Relaxed structures: NbMnFe

In NbMnFe, every Mn atom was replaced by Ti or V. Each began in the structure of NbMnFe, and the atoms and the lattice relaxed within its symmetry.

NbMnFe (Imma), relaxed in rMS-RPBEl (VASP):
{"group": "Imma", "cell": {"a": 4.665, "b": 4.857, "c": 6.7}, "sites": [["Fe", "4a", 0, 0, 0], ["Mn", "4d", 0.25, 0.25, 0.75], ["Nb", "4e", 0, 0.25, 0.3786]]}

NbMnFe (Imma), relaxed in HSE06 (our DFT code):
{"group": "Imma", "cell": {"a": 4.633, "b": 4.952, "c": 6.55}, "sites": [["Fe", "4a", 0, 0, 0], ["Mn", "4d", 0.25, 0.25, 0.75], ["Nb", "4e", 0, 0.25, 0.3849]]}

NbTiFe (Imma), spin-polarized, relaxed in PBEsol (our DFT code):
{"group": "Imma", "cell": {"a": 5.046, "b": 5.2, "c": 6.614}, "sites": [["Fe", "4d", 0.25, 0.25, 0.75], ["Nb", "4e", 0, 0.25, 0.1141], ["Ti", "4b", 0, 0, 0.5]]}

NbTiFe (Imma), spin-polarized, relaxed in rMS-RPBEl (VASP) (doubtful: it relaxed to a cell whose proportions differ from the given one's by over 8%):
{"group": "Imma", "cell": {"a": 5.099, "b": 5.338, "c": 6.607}, "sites": [["Fe", "4d", 0.25, 0.25, 0.75], ["Nb", "4e", 0, 0.25, 0.1107], ["Ti", "4b", 0, 0, 0.5]]}

NbVFe (Imma), relaxed in PBEsol (our DFT code):
{"group": "Imma", "cell": {"a": 4.839, "b": 5.013, "c": 6.667}, "sites": [["Fe", "4a", 0, 0, 0], ["Nb", "4e", 0, 0.25, 0.3719], ["V", "4d", 0.25, 0.25, 0.75]]}

NbVFe (Imma), relaxed in rMS-RPBEl (VASP):
{"group": "Imma", "cell": {"a": 4.912, "b": 5.071, "c": 6.631}, "sites": [["Fe", "4a", 0, 0, 0], ["Nb", "4e", 0, 0.25, 0.3717], ["V", "4d", 0.25, 0.25, 0.75]]}

NbVFe (Imma), relaxed in HSE06 (our DFT code):
{"group": "Imma", "cell": {"a": 4.992, "b": 5.121, "c": 6.359}, "sites": [["Fe", "4a", 0, 0, 0], ["Nb", "4e", 0, 0.25, 0.3708], ["V", "4d", 0.25, 0.25, 0.75]]}

NbVFe (Imma), held on the lattice of NbMnFe, relaxed in r2SCAN (our DFT code):
{"group": "Imma", "cell": {"a": 4.675, "b": 4.85, "c": 6.713}, "sites": [["Fe", "4a", 0, 0, 0], ["Nb", "4e", 0, 0.25, 0.3734], ["V", "4d", 0.25, 0.25, 0.75]]}

NbVFe (Imma), held on the lattice of NbMnFe, relaxed in PBEsol (our DFT code):
{"group": "Imma", "cell": {"a": 4.659, "b": 4.809, "c": 6.693}, "sites": [["Fe", "4a", 0, 0, 0], ["Nb", "4e", 0, 0.25, 0.373], ["V", "4d", 0.25, 0.25, 0.75]]}

NbVFe (Imma), held on the lattice of NbMnFe, relaxed in rMS-RPBEl (VASP):
{"group": "Imma", "cell": {"a": 4.666, "b": 4.857, "c": 6.697}, "sites": [["Fe", "4a", 0, 0, 0], ["Nb", "4e", 0, 0.25, 0.3734], ["V", "4d", 0.25, 0.25, 0.75]]}

NbVFe (Imma), held on the lattice of NbMnFe, relaxed in HSE06 (our DFT code):
{"group": "Imma", "cell": {"a": 4.635, "b": 4.952, "c": 6.548}, "sites": [["Fe", "4a", 0, 0, 0], ["Nb", "4e", 0, 0.25, 0.3737], ["V", "4d", 0.25, 0.25, 0.75]]}
